Relaxed structures from a DFT study of Zr on Mg's site in MgF2 (P42/mnm)

They can include metastable forms and reference structures, such as a clean host or a free molecule. Learned potentials proposed many of the starting structures, and made any amorphous part.

A periodic cell (F128Mg63Zr, charge +2), relaxed in r2SCAN:
192
Lattice="-9.2388 -9.2388 0 9.2388 -9.2388 0 0 -9.2388 12.1788" pbc="T T T"
F 1.416 -17.054 0
F -1.316 -15.395 0.001
Mg 0.019 -13.862 0
F -3.223 -12.466 0
F 1.422 -12.488 -0.001
F -1.395 -10.653 -0.001
F 3.249 -10.662 0
F 7.818 -10.651 -0.001
F -6.093 -10.596 0
Mg 4.619 -9.256 0
Mg -4.6 -9.24 0
Mg 0.007 -9.244 0
Zr 9.193 -9.194 0.003
F 6.145 -7.915 0
F -3.233 -7.827 0
F 1.412 -7.839 0
F -6.014 -6.026 0
F -1.407 -6.002 0
F 3.229 -6.014 -0.001
Mg -4.612 -4.624 -0.001
Mg 0.002 -4.631 0
Mg 4.613 -4.611 0
F -3.212 -3.22 0
F 1.359 -3.139 -0.001
F -3.721 -14.752 1.504
F 0.921 -14.811 1.517
F -5.513 -12.963 1.518
F -0.922 -13 1.51
F 3.725 -12.964 1.53
Mg -6.862 -11.611 1.543
Mg -2.302 -11.557 1.516
Mg 2.319 -11.558 1.52
F -3.734 -10.167 1.516
F 0.924 -10.161 1.505
F 5.572 -10.155 1.517
F -8.341 -10.133 1.53
F -5.556 -8.333 1.511
F -0.909 -8.329 1.506
F 3.757 -8.316 1.51
Mg -2.304 -6.93 1.519
Mg 2.318 -6.931 1.516
F -3.712 -5.524 1.529
F 0.931 -5.497 1.516
F -0.905 -3.677 1.511
F -0.912 -17.57 1.608
Mg -2.381 -16.099 1.558
Mg 2.41 -16.086 1.593
Mg 6.849 -11.641 1.592
F -3.194 -17.089 3.045
F 1.394 -17.103 3.013
F -1.386 -15.286 3.044
F -3.217 -12.47 3.029
F 1.414 -12.483 3.029
F -7.852 -12.423 3.037
F -1.393 -10.65 3.025
F 3.245 -10.652 3.029
F -6.049 -10.624 3.038
F 7.865 -10.631 3.014
Mg -4.611 -9.244 3.049
Mg 0.008 -9.244 3.009
F -3.232 -7.834 3.028
F 1.412 -7.841 3.025
F -1.402 -6.002 3.029
F 3.234 -6.019 3.03
Mg 0.007 -4.622 3.049
F 3.237 -15.254 3.109
Mg -4.614 -13.861 3.059
Mg 0.006 -13.863 3.052
Mg 4.627 -13.863 3.075
F 6.017 -12.472 3.107
Mg 4.622 -9.242 3.052
Mg 0.014 -18.491 3.239
Mg -2.303 -11.556 4.547
F 0.923 -10.16 4.52
F -0.91 -8.327 4.518
Mg -2.307 -6.929 4.549
Mg 2.319 -6.931 4.547
F 0.927 -19.403 4.648
F -0.912 -17.566 4.641
F 3.694 -17.584 4.562
Mg -2.314 -16.163 4.602
Mg 2.312 -16.179 4.61
F -3.701 -14.774 4.558
F 0.905 -14.798 4.561
F 5.538 -14.773 4.578
F -5.525 -12.95 4.557
F -0.906 -12.961 4.562
F 3.715 -12.952 4.577
F 8.347 -12.931 4.563
Mg -6.911 -11.564 4.598
Mg 2.319 -11.558 4.552
Mg 6.941 -11.549 4.61
F -3.711 -10.159 4.559
F 5.56 -10.142 4.561
F 3.723 -8.33 4.562
F 0.923 -5.524 4.558
Mg 0.006 -9.242 5.998
F -1.388 -19.876 6.113
Mg -4.612 -18.484 6.09
F -3.218 -17.082 6.108
F 1.399 -17.088 6.112
F -6.012 -15.263 6.07
F -1.393 -15.259 6.107
F 3.225 -15.263 6.109
Mg -4.613 -13.862 6.084
Mg 0.008 -13.864 6.09
Mg 4.625 -13.863 6.094
F -7.829 -12.472 6.106
F -3.212 -12.462 6.069
F 1.409 -12.471 6.073
F 6.026 -12.463 6.108
F -6.005 -10.647 6.106
F -1.387 -10.637 6.065
F 3.234 -10.647 6.073
Mg -4.612 -9.245 6.088
F -3.219 -7.843 6.07
F 1.401 -7.849 6.065
F -1.394 -6.019 6.071
Mg 0.008 -4.625 6.088
Mg 0.005 -18.481 6.179
F 0.928 -10.163 7.53
F -0.911 -8.326 7.537
F -0.907 -22.201 7.616
Mg -2.305 -20.796 7.631
Mg 2.319 -20.797 7.627
F -3.712 -19.399 7.62
F -5.544 -17.585 7.617
F 3.722 -17.57 7.615
Mg -6.926 -16.179 7.569
Mg -2.306 -16.169 7.629
Mg 2.318 -16.171 7.631
Mg 6.924 -16.162 7.576
F -8.335 -14.799 7.617
F -3.7 -14.773 7.599
F 0.923 -14.763 7.62
F 5.537 -14.774 7.62
F -5.524 -12.952 7.601
F 3.713 -12.951 7.621
F -0.893 -12.931 7.616
Mg 2.328 -11.564 7.58
Mg -2.298 -11.548 7.568
F -3.679 -10.141 7.617
F 0.923 -19.399 7.658
F -0.91 -17.567 7.661
Mg 0.014 -9.251 8.939
Mg 0.005 -23.102 9.127
F -3.217 -21.71 9.148
F 1.413 -21.723 9.149
F 3.244 -19.891 9.149
Mg -4.612 -18.484 9.129
Mg 4.622 -18.481 9.126
F 6.045 -17.089 9.133
F -6.001 -15.254 9.07
F 3.234 -15.259 9.149
F 7.852 -15.287 9.135
F -1.401 -15.242 9.15
Mg -4.611 -13.863 9.103
Mg 0.007 -13.861 9.129
Mg 4.624 -13.861 9.119
F -3.222 -12.471 9.07
F 1.386 -12.423 9.14
F 3.189 -10.624 9.141
F -1.393 -19.89 9.153
Mg 0.008 -18.484 9.169
F -7.844 -17.104 9.166
F -3.233 -17.073 9.15
F 1.411 -17.081 9.153
F -1.373 -10.631 9.164
F 3.726 -22.203 10.648
F 8.328 -17.57 10.572
Mg -6.83 -16.086 10.586
Mg 6.857 -16.099 10.621
F -3.711 -14.762 10.649
Mg -2.39 -11.642 10.586
Mg 2.376 -11.612 10.635
F 0.897 -10.132 10.649
F 0.92 -24.051 10.661
F -0.922 -22.24 10.669
Mg -2.303 -20.796 10.662
Mg 2.318 -20.797 10.658
F -3.735 -19.407 10.662
F 0.924 -19.399 10.673
F 5.572 -19.394 10.661
F -5.556 -17.572 10.668
F -0.909 -17.568 10.672
F 3.756 -17.556 10.668
Mg -2.304 -16.17 10.659
Mg 2.317 -16.171 10.662
F 5.517 -14.753 10.674
F 0.931 -14.736 10.662
F 3.726 -12.963 10.66
F -0.906 -12.917 10.667

A periodic cell (F128Mg63Zr, charge +2), relaxed in r2SCAN:
192
Lattice="-9.2388 -9.2388 0 9.2388 -9.2388 0 0 -9.2388 12.1788" pbc="T T T"
F 1.401 -17.048 0.003
F -1.301 -15.408 0.004
Mg 0.029 -13.859 0.004
Mg -4.635 -13.836 0.004
F -3.223 -12.463 0.005
F 1.431 -12.487 0.003
F -1.393 -10.652 0.004
F 3.258 -10.659 0.004
F -6.078 -10.607 0.004
F 7.812 -10.646 0.003
Mg 4.638 -9.264 0.004
Mg -4.599 -9.244 0.004
Mg 0.012 -9.245 0.004
Zr 9.139 -9.145 0.001
F 6.213 -7.95 0.003
F -3.229 -7.833 0.004
F 1.423 -7.844 0.005
F -6.015 -6.027 0.004
F -1.401 -6.01 0.004
F 3.228 -6.007 0.003
Mg -4.61 -4.627 0.004
Mg 0.01 -4.64 0.004
F -3.209 -3.223 0.004
F 1.371 -3.158 0.004
F -3.723 -14.755 1.498
F 0.923 -14.81 1.525
F -5.517 -12.955 1.529
F -0.918 -12.999 1.511
F 3.731 -12.964 1.535
Mg -6.874 -11.6 1.543
Mg -2.3 -11.555 1.521
Mg 2.327 -11.556 1.524
F -3.731 -10.168 1.524
F 0.929 -10.162 1.508
F 5.581 -10.16 1.525
F -8.356 -10.117 1.495
F -5.554 -8.333 1.513
F -0.903 -8.331 1.511
F 3.78 -8.309 1.506
Mg -2.301 -6.934 1.523
Mg 2.327 -6.934 1.52
F -3.709 -5.526 1.533
F 0.935 -5.507 1.524
F -0.901 -3.686 1.513
Mg -2.374 -16.089 1.572
Mg 2.408 -16.091 1.597
Mg 6.857 -11.649 1.597
F -0.904 -17.552 1.651
F 1.405 -17.107 3.023
F -3.21 -12.474 3.033
F 1.419 -12.479 3.032
F -7.858 -12.415 3.039
F -1.387 -10.652 3.029
F -6.059 -10.615 3.04
F 3.25 -10.647 3.031
F 7.875 -10.637 3.018
Mg 0.014 -9.246 3.013
F -3.231 -7.835 3.033
F 1.424 -7.848 3.027
F -1.399 -6.005 3.033
F 3.242 -6.023 3.034
F -3.191 -17.082 3.05
F -1.388 -15.272 3.054
F 3.241 -15.256 3.111
Mg -4.611 -13.86 3.061
Mg 0.011 -13.857 3.058
Mg 4.632 -13.866 3.079
F 6.023 -12.476 3.113
Mg -4.614 -9.243 3.053
Mg 4.631 -9.242 3.057
Mg 0.011 -4.624 3.053
Mg 0.028 -18.499 3.243
F 0.929 -10.16 4.524
F -0.905 -8.327 4.519
F -0.904 -17.568 4.641
F 3.699 -17.582 4.57
Mg -2.307 -16.163 4.609
Mg 2.317 -16.177 4.616
F -3.697 -14.773 4.562
F 0.91 -14.796 4.565
F 5.541 -14.774 4.585
F -0.9 -12.957 4.569
F 3.72 -12.953 4.581
F -5.522 -12.95 4.558
F 8.35 -12.934 4.569
Mg -6.908 -11.565 4.602
Mg -2.3 -11.555 4.551
Mg 2.326 -11.556 4.556
Mg 6.947 -11.55 4.614
F -3.71 -10.161 4.559
F 5.567 -10.141 4.564
F 3.729 -8.332 4.567
Mg -2.303 -6.93 4.553
Mg 2.325 -6.933 4.551
F 0.93 -5.524 4.559
F 0.931 -19.406 4.659
Mg 0.009 -9.24 6.001
F -1.386 -19.874 6.117
Mg -4.605 -18.486 6.095
F -3.211 -17.085 6.112
F 1.402 -17.085 6.118
F -6.007 -15.262 6.073
F -1.386 -15.261 6.113
F 3.229 -15.261 6.114
Mg -9.224 -13.865 6.092
Mg -4.609 -13.861 6.088
Mg 0.014 -13.865 6.096
Mg 4.629 -13.861 6.1
F -7.823 -12.473 6.11
F -3.209 -12.461 6.073
F 1.416 -12.472 6.077
F 6.028 -12.461 6.113
F -5.998 -10.648 6.109
F -1.385 -10.635 6.069
F 3.241 -10.649 6.078
Mg -4.606 -9.246 6.092
F -3.211 -7.845 6.074
F 1.404 -7.847 6.068
F -1.386 -6.021 6.074
Mg 0.007 -18.479 6.185
F 0.933 -10.165 7.528
F -0.904 -8.328 7.545
F -0.899 -22.196 7.617
Mg -2.301 -20.795 7.635
Mg 2.326 -20.795 7.63
F -3.71 -19.401 7.629
F -5.538 -17.583 7.618
F 3.728 -17.57 7.62
Mg -6.92 -16.178 7.572
Mg -2.303 -16.17 7.634
Mg 2.324 -16.172 7.636
Mg 6.932 -16.162 7.577
F -8.328 -14.797 7.622
F -3.697 -14.775 7.602
F 0.929 -14.764 7.628
F 5.541 -14.773 7.625
F -5.519 -12.952 7.607
F -0.889 -12.934 7.619
F 3.717 -12.95 7.629
Mg 2.331 -11.565 7.585
Mg -2.292 -11.549 7.572
F -3.672 -10.14 7.622
F 0.928 -19.399 7.661
F -0.906 -17.567 7.668
Mg 0.028 -9.259 8.943
Mg 0.011 -23.096 9.129
Mg -4.613 -18.483 9.135
Mg 4.631 -18.48 9.13
F 6.047 -17.081 9.135
F -5.997 -15.256 9.077
F 7.851 -15.271 9.133
Mg -4.607 -13.865 9.107
Mg 0.01 -13.863 9.134
Mg 4.627 -13.861 9.125
F -3.216 -12.475 9.073
F 1.382 -12.416 9.147
F 3.181 -10.617 9.147
F -3.21 -21.714 9.154
F 1.419 -21.717 9.155
F -1.388 -19.892 9.158
F 3.249 -19.885 9.154
Mg 0.014 -18.486 9.174
F -7.832 -17.109 9.163
F -3.231 -17.075 9.155
F 1.422 -17.087 9.159
F 3.241 -15.262 9.154
F -1.398 -15.245 9.155
F -1.362 -10.637 9.169
F 8.335 -17.552 10.533
Mg -6.83 -16.092 10.59
Mg 6.866 -16.089 10.614
Mg -2.382 -11.649 10.59
Mg 2.366 -11.602 10.644
F 0.923 -24.05 10.662
F -0.918 -22.239 10.677
F 3.733 -22.202 10.652
Mg -2.3 -20.796 10.666
Mg 2.328 -20.795 10.663
F -3.731 -19.408 10.664
F 0.93 -19.401 10.679
F 5.58 -19.399 10.66
F -5.554 -17.572 10.675
F -0.903 -17.569 10.676
F 3.779 -17.549 10.68
Mg -2.301 -16.173 10.664
Mg 2.326 -16.174 10.666
F -3.708 -14.764 10.655
F 5.517 -14.755 10.689
F 0.934 -14.746 10.663
F 3.723 -12.955 10.658
F -0.902 -12.925 10.674
F 0.885 -10.118 10.69

A periodic cell (F52Mg25Zr, charge +2), relaxed in r2SCAN:
78
Lattice="9.2388 0 -3.0447 0 4.6194 -9.1341 4.6194 9.2388 0" pbc="T T T"
F 10.198 8.312 -10.66
F 8.296 10.034 -10.706
F 10.169 12.951 -10.675
Mg 6.814 6.989 -10.602
Mg 11.488 11.493 -10.622
F 8.217 5.5 -10.44
F 10.634 6.008 -9.198
F 1.444 6.098 -9.161
F 7.834 7.817 -9.154
F 3.264 7.853 -9.162
Mg 4.637 9.278 -9.163
F 5.999 10.704 -9.162
F 12.488 12.434 -9.168
F 7.833 12.469 -9.176
Mg 4.632 4.615 -9.149
F 5.971 6.054 -9.123
Mg 9.239 9.2 -9.133
F 10.599 10.626 -9.133
Mg 9.274 4.576 -8.986
F 0.847 3.821 -7.728
F 3.693 5.53 -7.651
F 5.549 8.366 -7.656
F 3.698 10.176 -7.663
F 12.959 10.165 -7.671
F 5.53 3.714 -7.63
F 8.312 5.507 -7.579
Mg 6.927 6.931 -7.599
Mg 11.531 6.932 -7.635
Mg 2.437 7.013 -7.572
F 10.152 8.316 -7.621
F 8.306 10.113 -7.639
Mg 6.981 11.536 -7.646
Mg 11.537 11.545 -7.637
Mg 4.643 9.28 -6.155
F 3.197 3.249 -6.13
F 7.822 3.204 -6.091
Mg 4.611 4.64 -6.121
Mg 9.213 4.603 -6.06
F 6.011 6.021 -6.098
F 10.604 6.004 -6.125
F 7.878 7.797 -6.086
F 3.256 7.874 -6.06
Mg 9.227 9.222 -6.112
F 5.995 10.717 -6.144
F 10.58 10.661 -6.13
F 12.833 10.121 -4.82
Mg 6.799 2.364 -4.651
F 5.601 8.358 -4.668
Mg 2.33 2.297 -4.596
F 10.196 3.696 -4.577
F 3.681 5.552 -4.619
Mg 6.946 6.905 -4.587
Mg 11.481 6.886 -4.634
F 10.172 8.339 -4.58
F 8.347 10.153 -4.576
F 0.925 3.674 -4.503
F 5.54 3.786 -4.54
F 8.283 5.424 -4.497
Mg 4.66 9.192 -3.23
Zr 9.042 0.308 -3.059
F 6.133 1.332 -3.058
F 8.117 2.756 -3.062
F 3.267 3.249 -3.119
Mg 4.572 4.724 -3.081
F 10.637 6.036 -3.059
F 3.258 7.808 -3.052
F 12.414 7.926 -3.063
Mg 9.232 9.217 -3.064
F 1.42 1.378 -3.02
Mg 9.31 4.57 -3.045
F 5.953 6.128 -3.038
F 7.832 7.835 -3.041
F 3.745 0.935 -1.551
Mg 2.437 2.393 -1.609
F 5.543 3.789 -1.603
F 3.678 5.559 -1.519
Mg 6.982 6.885 -1.54
F 5.465 8.448 -1.444

A periodic cell (F128Mg63Zr, charge +2), relaxed in r2SCAN:
192
Lattice="-9.2388 -9.2388 0 9.2388 -9.2388 0 0 -9.2388 12.1788" pbc="T T T"
F 1.433 -17.023 0.004
F -1.131 -15.695 0.006
Mg 0.078 -13.894 0.004
Mg -4.661 -13.814 0.002
F -3.234 -12.458 0.003
F 1.433 -12.493 0.002
F -1.373 -10.677 0.003
F 3.258 -10.673 0.003
F -6.056 -10.606 0.004
F 7.816 -10.561 0.005
Mg -4.578 -9.251 0.003
Mg 0.015 -9.25 0.003
Mg 4.624 -9.276 0.002
F 6.185 -7.948 0.004
F -3.213 -7.836 0.003
F 1.418 -7.842 0.003
F -5.992 -6.018 0.003
F -1.388 -6.013 0.003
F 3.231 -6.011 0.002
Mg -4.588 -4.614 0.003
Mg 0.016 -4.633 0.003
F -3.195 -3.197 0.003
F 1.376 -3.159 0.004
F -8.399 -10.04 1.425
F 0.949 -14.816 1.536
F -3.705 -14.739 1.475
F -0.935 -13.065 1.481
F 3.735 -12.967 1.533
F -5.534 -12.945 1.536
Mg -6.899 -11.565 1.527
Mg -2.29 -11.571 1.516
Mg 2.327 -11.564 1.524
F -3.709 -10.171 1.526
F 0.937 -10.165 1.506
F 5.581 -10.147 1.533
F -5.526 -8.332 1.512
F -0.901 -8.341 1.511
F 3.766 -8.32 1.506
Mg -2.291 -6.935 1.521
Mg 2.32 -6.935 1.519
F -3.694 -5.521 1.53
F 0.939 -5.502 1.526
F -0.898 -3.682 1.508
Mg -2.41 -16.117 1.601
Mg 2.444 -16.094 1.597
Mg 6.882 -11.622 1.591
F -0.987 -17.59 1.754
F 1.411 -17.107 3.014
F -3.204 -12.48 3.029
F 1.408 -12.485 3.029
F -7.873 -12.39 3.031
F -1.368 -10.677 3.021
F 3.245 -10.659 3.034
F 7.89 -10.66 3.042
F -6.065 -10.605 3.032
Mg 0.019 -9.253 3.012
Mg -4.601 -9.248 3.049
F -3.223 -7.835 3.032
F 1.422 -7.848 3.028
F -1.389 -6.008 3.031
F 3.252 -6.031 3.029
Mg 0.01 -4.616 3.049
F -3.237 -17.07 3.079
F -1.398 -15.282 3.05
F 3.258 -15.257 3.118
Mg -4.611 -13.858 3.055
Mg 0.009 -13.872 3.058
Mg 4.645 -13.862 3.076
F 6.027 -12.468 3.099
Mg 4.613 -9.251 3.064
Mg 0.046 -18.521 3.238
Mg -2.293 -11.561 4.549
F 0.932 -10.163 4.527
F -0.905 -8.337 4.517
Mg -2.297 -6.933 4.548
F -0.902 -17.577 4.635
F 3.706 -17.588 4.566
Mg -2.307 -16.17 4.617
Mg 2.322 -16.183 4.612
F -3.692 -14.77 4.56
F 0.914 -14.801 4.565
F 5.552 -14.769 4.585
F -5.523 -12.954 4.553
F -0.899 -12.97 4.566
F 3.722 -12.956 4.579
F 8.346 -12.946 4.574
Mg -6.904 -11.567 4.596
Mg 2.323 -11.564 4.559
Mg 6.946 -11.556 4.613
F -3.703 -10.167 4.554
F 5.564 -10.146 4.567
F 3.715 -8.345 4.576
Mg 2.326 -6.934 4.55
F 0.939 -5.518 4.552
F 0.945 -19.405 4.667
Mg 0.01 -9.242 6.005
F -1.383 -19.882 6.12
Mg -4.604 -18.492 6.099
F -3.211 -17.088 6.118
F 1.4 -17.082 6.117
F -6.003 -15.266 6.073
F -1.378 -15.27 6.114
F 3.234 -15.266 6.113
Mg -9.221 -13.872 6.09
Mg -4.607 -13.863 6.086
Mg 0.018 -13.871 6.097
Mg 4.631 -13.864 6.1
F -7.821 -12.478 6.106
F -3.209 -12.463 6.07
F 1.418 -12.478 6.08
F 6.028 -12.463 6.114
F -5.992 -10.659 6.106
F 3.247 -10.66 6.08
F -1.38 -10.643 6.065
Mg -4.604 -9.253 6.087
F -3.212 -7.848 6.068
F 1.402 -7.843 6.068
F -1.378 -6.032 6.072
Mg 0.008 -18.481 6.181
F 0.946 -10.164 7.521
F -0.9 -22.21 7.62
Mg -2.295 -20.802 7.636
Mg 2.323 -20.803 7.626
F -3.704 -19.408 7.632
F -5.534 -17.589 7.619
F 3.715 -17.584 7.609
Mg -6.916 -16.184 7.574
Mg -2.297 -16.171 7.638
Mg 2.324 -16.173 7.635
Mg 6.933 -16.171 7.569
F -8.326 -14.802 7.622
F -3.686 -14.769 7.6
F 0.939 -14.757 7.634
F 5.546 -14.77 7.625
F -5.516 -12.955 7.607
F 3.715 -12.953 7.632
F -0.892 -12.946 7.612
Mg -2.291 -11.556 7.572
Mg 2.335 -11.566 7.59
F -3.674 -10.147 7.617
F -0.901 -8.339 7.551
F 0.931 -19.402 7.657
F -0.906 -17.576 7.668
Mg 0.046 -9.281 8.954
Mg 0.008 -23.112 9.129
Mg -4.602 -18.486 9.137
Mg 4.615 -18.491 9.121
F 6.001 -17.071 9.106
F -5.98 -15.257 9.069
F 7.842 -15.282 9.135
Mg -4.593 -13.861 9.108
Mg 0.01 -13.855 9.137
Mg 4.627 -13.858 9.13
F -3.21 -12.467 9.086
F -1.348 -10.66 9.144
F -3.205 -21.72 9.156
F 1.408 -21.724 9.155
F -1.369 -19.916 9.163
F 3.244 -19.898 9.15
Mg 0.018 -18.493 9.173
F -7.825 -17.108 9.17
F -3.223 -17.074 9.154
F 1.421 -17.088 9.156
F 3.252 -15.271 9.156
F -1.389 -15.247 9.154
F 1.366 -12.389 9.154
F 3.174 -10.604 9.155
F 8.254 -17.589 10.438
Mg -6.796 -16.095 10.587
Mg 6.832 -16.12 10.585
F 3.705 -12.943 10.648
Mg -2.356 -11.62 10.594
F 0.95 -24.054 10.652
F -0.936 -22.303 10.707
F 3.736 -22.205 10.651
Mg -2.29 -20.811 10.669
Mg 2.327 -20.803 10.659
F -3.709 -19.411 10.659
F 0.937 -19.404 10.678
F 5.581 -19.387 10.652
F -5.526 -17.571 10.675
F -0.901 -17.58 10.674
F 3.765 -17.56 10.678
Mg -2.291 -16.174 10.664
Mg 2.32 -16.176 10.665
F -3.694 -14.76 10.655
F 0.939 -14.742 10.66
F 5.535 -14.741 10.71
F -0.899 -12.921 10.678
Mg 2.339 -11.564 10.658
F 0.844 -10.042 10.764
Zr -0.195 -27.428 12.174

A periodic cell (F52Mg25Zr, charge +2), relaxed in HSE06:
78
Lattice="9.2388 0 -3.0447 0 4.6194 -9.1341 4.6194 9.2388 0" pbc="T T T"
F 10.18 8.291 -10.66
F 10.146 12.93 -10.658
F 8.33 5.521 -10.624
Mg 6.835 7.011 -10.634
F 8.357 10.078 -10.633
Mg 11.452 11.465 -10.593
F 10.633 6.003 -9.175
F 12.456 12.476 -9.172
Mg 4.636 4.624 -9.136
F 1.42 6.028 -9.139
F 6.023 6.025 -9.144
F 7.85 7.797 -9.145
F 3.232 7.852 -9.142
Mg 9.269 9.162 -9.113
Mg 4.615 9.278 -9.147
F 10.62 10.604 -9.085
F 5.989 10.726 -9.14
F 7.793 12.491 -9.146
Mg 9.242 4.613 -8.962
F 5.538 8.361 -7.654
F 12.962 10.188 -7.668
F 0.911 3.716 -7.592
F 5.516 3.707 -7.615
F 3.696 5.539 -7.636
F 8.304 5.513 -7.554
Mg 6.921 6.938 -7.597
Mg 2.417 7.007 -7.559
F 10.164 8.294 -7.589
F 8.357 10.094 -7.62
F 3.697 10.178 -7.634
Mg 7.036 11.476 -7.605
Mg 11.534 11.558 -7.602
F 3.212 3.233 -6.108
F 7.828 3.194 -6.063
Mg 4.609 4.644 -6.102
F 6.007 6.032 -6.094
F 10.619 5.982 -6.128
F 7.857 7.824 -6.083
Mg 9.254 9.213 -6.076
Mg 4.648 9.267 -6.14
F 10.649 10.626 -6.071
F 6.033 10.666 -6.116
Mg 9.214 4.591 -6.038
F 3.244 7.876 -6.05
Mg 2.33 2.298 -4.577
Mg 6.825 2.383 -4.576
F 5.506 3.764 -4.556
F 3.698 5.564 -4.59
Mg 11.446 6.85 -4.62
Mg 2.312 6.929 -4.567
Mg 6.943 6.919 -4.58
F 5.561 8.344 -4.626
F 12.949 10.144 -4.597
F 8.348 10.15 -4.563
F 0.901 3.668 -4.508
F 10.166 3.679 -4.545
F 8.324 5.494 -4.522
F 10.168 8.318 -4.543
Mg 4.625 9.24 -3.216
F 3.243 3.253 -3.093
Mg 4.592 4.698 -3.065
Zr 9.235 0.007 -3.045
F 1.41 1.379 -3.006
F 6.076 1.363 -3.033
F 7.879 3.123 -3.038
Mg 9.25 4.578 -3.031
F 10.631 6.006 -3.037
F 6.01 6.064 -3.032
F 7.838 7.834 -3.033
F 12.44 7.833 -3.039
F 3.232 7.852 -3.003
Mg 9.227 9.232 -3.042
Mg 2.412 2.393 -1.586
F 3.719 0.928 -1.52
F 5.505 3.778 -1.548
F 3.682 5.567 -1.516
Mg 7.026 6.848 -1.542
F 5.53 8.339 -1.543

A periodic cell (F52Mg25Zr, charge +1, net moment 1 μB), relaxed in HSE06:
78
Lattice="9.2388 0 -3.0447 0 4.6194 -9.1341 4.6194 9.2388 0" pbc="T T T"
F 10.164 8.31 -10.652
F 10.142 12.934 -10.652
Mg 6.883 6.962 -10.635
F 8.337 10.113 -10.638
Mg 11.471 11.48 -10.607
F 8.311 5.54 -10.5
Mg 4.624 4.627 -9.133
F 6.001 6.035 -9.127
F 10.647 6.025 -9.147
F 1.456 6.061 -9.136
F 7.828 7.832 -9.128
F 3.24 7.859 -9.138
Mg 9.242 9.194 -9.116
Mg 4.629 9.267 -9.149
F 10.614 10.611 -9.101
F 5.992 10.709 -9.139
F 7.795 12.496 -9.141
F 12.438 12.457 -9.147
Mg 9.238 4.616 -8.993
F 12.955 10.175 -7.669
F 5.514 3.71 -7.619
F 3.701 5.539 -7.618
F 8.312 5.525 -7.553
Mg 6.921 6.936 -7.6
Mg 2.389 6.996 -7.568
F 10.151 8.309 -7.598
F 5.535 8.353 -7.64
F 8.335 10.126 -7.618
F 3.701 10.167 -7.631
Mg 6.984 11.521 -7.599
Mg 11.533 11.554 -7.606
F 0.928 3.695 -7.455
F 3.238 3.217 -6.087
F 7.817 3.219 -6.084
Mg 4.62 4.629 -6.094
F 6.014 6.025 -6.091
F 10.622 5.987 -6.117
F 7.849 7.833 -6.087
F 3.241 7.871 -6.061
Mg 9.243 9.228 -6.084
Mg 4.643 9.262 -6.13
F 6.046 10.639 -6.094
F 10.625 10.641 -6.091
Mg 9.22 4.595 -6.048
F 12.934 10.163 -4.722
Mg 2.331 2.304 -4.571
Mg 6.879 2.336 -4.579
F 5.528 3.732 -4.56
F 3.712 5.548 -4.58
Mg 2.312 6.929 -4.567
Mg 6.942 6.922 -4.578
Mg 11.474 6.862 -4.611
F 5.551 8.333 -4.624
F 10.162 8.318 -4.56
F 8.349 10.148 -4.559
F 0.908 3.682 -4.508
F 10.162 3.691 -4.547
F 8.328 5.504 -4.538
Mg 4.625 9.241 -3.183
F 3.249 3.246 -3.077
Mg 4.621 4.663 -3.062
F 7.862 7.822 -3.05
F 1.425 1.4 -3.031
F 6.068 1.361 -3.036
F 7.871 3.149 -3.039
Mg 9.234 4.591 -3.03
F 6.035 6.025 -3.05
F 10.623 5.999 -3.041
F 3.215 7.832 -3.032
F 12.406 7.796 -3.042
Mg 9.239 9.23 -3.045
F 5.552 8.317 -1.677
Mg 2.391 2.377 -1.571
F 3.721 0.924 -1.526
F 5.526 3.745 -1.54
F 3.698 5.548 -1.526
Mg 6.979 6.896 -1.543
Zr 4.623 9.239 -0.009

A periodic cell (F52Mg25Zr, net moment 2 μB), relaxed in HSE06:
78
Lattice="9.2388 0 -3.0447 0 4.6194 -9.1341 4.6194 9.2388 0" pbc="T T T"
F 10.144 8.304 -10.651
Mg 6.887 6.927 -10.634
F 8.335 10.127 -10.64
Mg 11.474 11.495 -10.61
F 10.11 12.925 -10.619
F 8.171 5.484 -10.409
F 1.584 6.072 -9.178
Mg 4.599 4.641 -9.127
F 10.634 6.033 -9.133
F 5.943 6.072 -9.098
F 7.814 7.843 -9.124
F 3.257 7.889 -9.137
Mg 9.227 9.2 -9.122
Mg 4.639 9.271 -9.144
F 10.611 10.6 -9.103
F 6.024 10.674 -9.148
F 12.438 12.416 -9.107
F 7.815 12.485 -9.122
Mg 9.215 4.616 -9.031
F 12.946 10.149 -7.655
F 5.518 3.714 -7.62
F 3.706 5.536 -7.588
Mg 6.917 6.934 -7.602
Mg 2.354 6.968 -7.597
F 10.145 8.315 -7.6
F 5.542 8.361 -7.622
F 8.326 10.13 -7.615
F 3.708 10.166 -7.622
Mg 6.955 11.531 -7.601
Mg 11.531 11.541 -7.601
F 8.315 5.533 -7.55
F 0.928 3.658 -7.411
F 3.256 3.202 -6.085
F 7.809 3.238 -6.096
Mg 4.629 4.621 -6.09
Mg 9.234 4.601 -6.059
F 6.018 6.023 -6.087
F 10.637 5.998 -6.097
F 7.846 7.835 -6.091
F 3.226 7.86 -6.081
Mg 9.234 9.236 -6.088
Mg 4.629 9.257 -6.119
F 6.053 10.62 -6.082
F 10.607 10.655 -6.093
F 12.935 10.2 -4.767
Mg 2.332 2.317 -4.577
Mg 6.908 2.327 -4.577
F 5.537 3.727 -4.563
F 10.155 3.691 -4.556
F 3.718 5.542 -4.578
F 8.321 5.496 -4.556
Mg 2.312 6.929 -4.567
Mg 6.946 6.923 -4.576
Mg 11.509 6.889 -4.581
F 5.548 8.324 -4.628
F 10.157 8.321 -4.59
F 8.345 10.144 -4.558
F 0.917 3.709 -4.523
F 1.425 1.442 -3.071
F 6.048 1.372 -3.056
F 3.252 3.258 -3.075
Mg 4.635 4.658 -3.056
F 6.049 6.014 -3.054
F 7.921 7.785 -3.081
Mg 4.648 9.242 -3.147
Mg 9.264 9.217 -3.051
F 7.839 3.184 -3.03
Mg 9.223 4.586 -3.034
F 10.606 5.968 -3.041
F 3.229 7.824 -3.045
F 12.278 7.786 -3
F 5.693 8.374 -1.769
F 3.752 0.932 -1.559
Mg 2.389 2.362 -1.568
F 5.528 3.73 -1.538
F 3.719 5.553 -1.527
Mg 6.976 6.931 -1.544
Zr 4.623 9.238 -0.003
